Relaxed structures: NiBi2F8

Sheets with different numbers of layers were taken from layered NiBi2F8, stacked as in the bulk. Each sheet stands free in vacuum, and its atoms and in-plane lattice relaxed.

NiBi2F8 (C2/m), spin-polarized, not the ground state, relaxed in rVV10:
{"group": "C2/m", "cell": {"a": 13.6, "b": 3.612, "c": 6.031, "beta": 99.41}, "sites": [["Bi", "4i", 0.1682, 0.5, 0.6958], ["F", "4i", 0.0076, 0.5, 0.8], ["F", "4i", 0.0945, 0, 0.5134], ["F", "4i", 0.1483, 0, 0.9859], ["F", "4i", 0.2114, 0.5, 0.3351], ["Ni", "2a", 0, 0, 0]]}

A sheet of NiBi2F8 (C2/m), 1 layer, spin-polarized, not the ground state, relaxed in r2SCAN+rVV10:
11
Lattice="9.7718 0.033 0 -0.6303 3.4197 0 0 0 15.4592" pbc="T T F"
F 2.944 0.543 6.331
F 7.525 3.155 6.693
F 4.75 2.643 6.76
F 0.546 1.868 6.871
Ni 0 0 7.73
Bi 6.473 1.193 7.735
Bi 2.669 2.26 7.724
F 8.596 1.584 8.588
F 4.392 0.809 8.699
F 1.617 0.298 8.766
F 6.197 2.91 9.129

A sheet of NiBi2F8 (C2/m), 1 layer, spin-polarized, not the ground state, relaxed in rVV10:
11
Lattice="9.9631 0.0483 0 -0.6374 3.4582 0 0 0 15.4592" pbc="T T F"
F 3.029 0.558 6.212
F 7.647 3.197 6.731
F 0.534 1.886 6.827
F 4.905 2.692 6.762
Bi 2.727 2.29 7.645
Ni 0 0 7.73
Bi 6.599 1.216 7.814
F 8.792 1.62 8.632
F 1.678 0.309 8.728
F 4.421 0.815 8.698
F 6.297 2.948 9.248

A sheet of NiBi2F8 (C2/m), 2 layers, spin-polarized, not the ground state, relaxed in r2SCAN+rVV10:
22
Lattice="9.7408 -0.0047 0 -0.6416 3.4815 0 0 0 19.5877" pbc="T T F"
F 2.829 0.521 6.479
F 4.659 2.658 6.662
F 7.588 3.198 6.74
F 0.52 1.896 7.139
Bi 6.442 1.187 7.586
Bi 2.695 2.297 7.834
Ni 9.088 3.475 7.95
F 4.434 0.817 8.624
F 8.425 1.553 8.676
F 6.029 2.911 8.919
F 1.638 0.302 9.012
F 3.236 2.396 10.576
F 7.944 3.264 10.669
F 6.19 1.141 10.912
F 0.44 1.881 10.964
Ni 4.885 2.7 11.637
Bi 2.179 0.402 11.754
Bi 8.173 1.506 12.002
F 4.354 0.802 12.448
F 6.385 2.977 12.848
F 0.215 0.04 12.926
F 2.045 2.177 13.108

A sheet of NiBi2F8 (C2/m), 2 layers, spin-polarized, not the ground state, relaxed in rVV10 (doubtful: this method may have relaxed the cell to another structure than the given one):
22
Lattice="9.9388 0.0213 0 -0.6454 3.5018 0 0 0 19.5877" pbc="T T F"
F 2.673 0.493 6.163
F 4.547 2.648 6.618
F 7.335 3.162 6.64
F 0.215 1.85 6.806
Bi 6.252 1.152 7.648
Bi 2.402 2.253 7.578
Ni 8.977 3.465 7.703
F 8.408 1.55 8.537
F 4.108 0.757 8.582
F 1.387 0.256 8.685
F 5.898 2.897 9.045
F 8.376 3.354 10.543
F 3.594 2.473 10.902
F 0.872 1.971 11.006
F 6.511 1.2 11.05
Bi 8.667 1.597 11.939
Ni 5.297 2.787 11.885
Bi 2.578 0.475 12.01
F 4.765 0.878 12.782
F 6.939 3.089 12.948
F 0.434 0.08 12.97
F 2.307 2.236 13.424
